Mn3ZnCr8O16 (C222)

The starting structure is that of MgFe3Cr8O16 (P-4m2), with Fe replaced by Mn, and Mg replaced by Zn.

Method
VASP relaxed the atoms and the lattice in PBE+U, with PBE PAW potentials (O, Cr_pv, Mn_pv, Zn), a 520 eV cutoff, Gaussian smearing of 0.05 eV, U = 3.7 eV on Cr d, U = 3.9 eV on Mn d and 4×4×3 k-points along the computed cell's own vectors. r2SCAN was run once at that geometry, with no U, from the same starting spins. Its potential for Cr has the 3p shell in the core. The spins are collinear and spin–orbit coupling is left out, so no moment has an orbital part. An atom's moment is the part within a sphere round it, so the atoms' moments needn't add up to the cell's. In a test, such moments on V to Ni lay typically 0.2 to 0.4 μB from measured ordered moments. In a test, a search of spin orders like the one below ended with antiparallel spins for three in four known antiferromagnets, and with parallel ones for seven in eight ferromagnets.

Computing times, on virtual CPUs of a shared Intel Xeon server
Method | k-points | Work | Runs | Total CPU time
PBE+U (VASP) | 4×4×3 | 1 cell of 28 atoms, relaxed | 6 | 3 h
r2SCAN (VASP) | 4×4×3 | 1 cell of 28 atoms, fixed geometry | 1 | 68 min
A total includes any relaxation, mostly from another method's geometry, and further runs for band edges, spin states, other properties or references, whose cells and meshes can differ.

The relaxed crystal lies within 0.1 Å of the higher symmetry P-4m2. In a test of crystals so near a higher symmetry, about one in twenty had stopped over 1 meV per atom short of its minimum. The PBE+U formation energy is against the pure elements, each relaxed by the same method but with no U on Cr or Mn. It includes the fitted corrections of Wang et al. (2021) that the Materials Project uses: −0.687 eV for each O, −1.999 eV for each Cr and −1.668 eV for each Mn. In a test on known compounds, such values lay typically 0.05 eV per atom from measured enthalpies, and over 0.18 in one case of ten. It doesn't show whether the crystal is stable against other compounds.

Structure
The crystal is orthorhombic (C222). Its 28-atom cell in extended XYZ format, in Å:
28
Lattice="6.0472 0.0192 0 0.0192 6.0472 0 0 0 8.585" pbc="T T T"
O 4.389 6.051 1.211
O 1.39 3.019 5.455
O 1.677 0.016 1.211
O 4.676 3.047 5.455
O 3.047 4.676 3.13
O 0.016 1.677 7.374
O 3.019 1.39 3.13
O 6.051 4.389 7.374
O 1.679 3.038 0.943
O 4.704 0.025 5.249
O 4.387 3.028 0.943
O 1.362 6.042 5.249
O 3.028 4.387 7.642
O 6.042 1.362 3.336
O 3.038 1.679 7.642
O 0.025 4.704 3.336
Cr 1.516 0.005 3.234
Cr 4.538 3.037 7.5
Cr 4.55 6.061 3.234
Cr 1.528 3.029 7.5
Cr 3.029 1.528 1.085
Cr 6.061 4.55 5.351
Cr 3.037 4.538 1.085
Cr 0.005 1.516 5.351
Mn 0 0 0
Mn 3.024 0.01 6.435
Mn 0.01 3.024 2.15
Zn 3.033 3.033 4.292

Spin moments in μB, in the same order of atoms:
PBE+U: −0.02 −0.01 0.00 0.01 −0.01 −0.02 0.01 0.00 0.00 0.00 0.02 0.02 0.00 0.00 0.02 0.02 −2.92 −2.93 2.96 2.95 −2.93 −2.92 2.95 2.96 −4.57 4.57 4.57 0.00
r2SCAN: −0.02 0.00 −0.02 0.01 0.00 −0.02 0.01 −0.02 0.02 0.02 0.02 0.02 0.02 0.02 0.02 0.02 −2.84 −2.86 2.89 2.88 −2.86 −2.84 2.88 2.89 −4.45 4.44 4.44 0.00

Results
Property | Method and value
Net spin moment of the 28-atom cell | PBE+U gives 5.00 μB, r2SCAN gives 5.00 μB
Formation energy | PBE+U gives −2.315 eV/atom
Volume | PBE+U gives 11.21 Å³ per atom

In PBE+U the state given has antiparallel spins that don't cancel, and a gap at the computed k-points. Its spins started with sizes of 4 μB on Cr and 5 μB on Mn. The crystal was first relaxed from a start with parallel spins, and two other patterns of signs were then tried at that geometry. The lower lay 6 meV per atom of Cr or Mn below the first state, so it was relaxed in its turn and is the one given. The first had parallel spins, with a net moment of 39.00 μB for this cell. So small a difference leaves the true order open. The relaxation kept the symmetry of the atoms and their starting spins. Any distortions of under 0.02 Å were then averaged out. The crystal started in the space group P-4m2 and ended in C222. That change may belong to this one state at 0 K, and need not be seen in a sample.